Trigonal Hf6C2B from first principles

Hf6C2B was built from Hf6C2N (P-31m) by replacing N by B.

r2SCAN: meta-GGA DFT (VASP), gave the structure
PBEsol: plane-wave DFT (GPAW), relaxed for itself
SevenNet-0: machine-learned potential, relaxed for itself

Computing times, on virtual CPUs of a shared Intel Xeon server
Method | k-points | One run
r2SCAN (VASP) | 7×7×6 | not given
r2SCAN (GPAW) | 7×7×6 | 4.1 min on 8 CPUs
PBEsol (GPAW) | 7×7×6 | 5.3 min on 2 CPUs
r2SCAN-L (VASP) | 7×7×6 | not given
SevenNet-0 | n/a | under 1 s on 1 CPU
One run is the wall time to compute the 9-atom cell from scratch, at fixed geometry with those k-points, plus any analysis of its bands, orbitals and charges, which differs between methods.

The formation energy's elemental references include diamond-cubic C. The density of states is a broadened average over interpolated bands, and can be 20% or more from the value at the Fermi level itself.

The crystal is trigonal (P-31m). Its primitive cell in JSON:
{"lattice_angstrom": [[5.7308, 0.0, 0.0], [-2.8654, 4.963, 0.0], [0.0, 0.0, 5.3293]], "species": ["C", "C", "B", "Hf", "Hf", "Hf", "Hf", "Hf", "Hf"], "fractional": [[0.3333, 0.6667, 0.0], [0.6667, 0.3333, 0.0], [0.0, 0.0, 0.0], [0.3421, 0.0, 0.2379], [0.6579, 0.0, 0.7621], [0.0, 0.3421, 0.2379], [0.0, 0.6579, 0.7621], [0.6579, 0.6579, 0.2379], [0.3421, 0.3421, 0.7621]]}

At 0 K, SevenNet-0 finds no imaginary vibration in a supercell of 72 atoms.

Method | Formation energy (eV/atom) | Volume per atom (Å³) | Bulk modulus (GPa) | Density of states at E_F (states/eV per atom)
r2SCAN | −0.648 | 16.84 | n/a | 0.60
PBEsol | −0.545 | 16.57 | n/a | 0.66
SevenNet-0 | −0.597 | 16.98 | 134 | n/a

It has no band gap in r2SCAN, and the states at the Fermi level are mainly Hf d.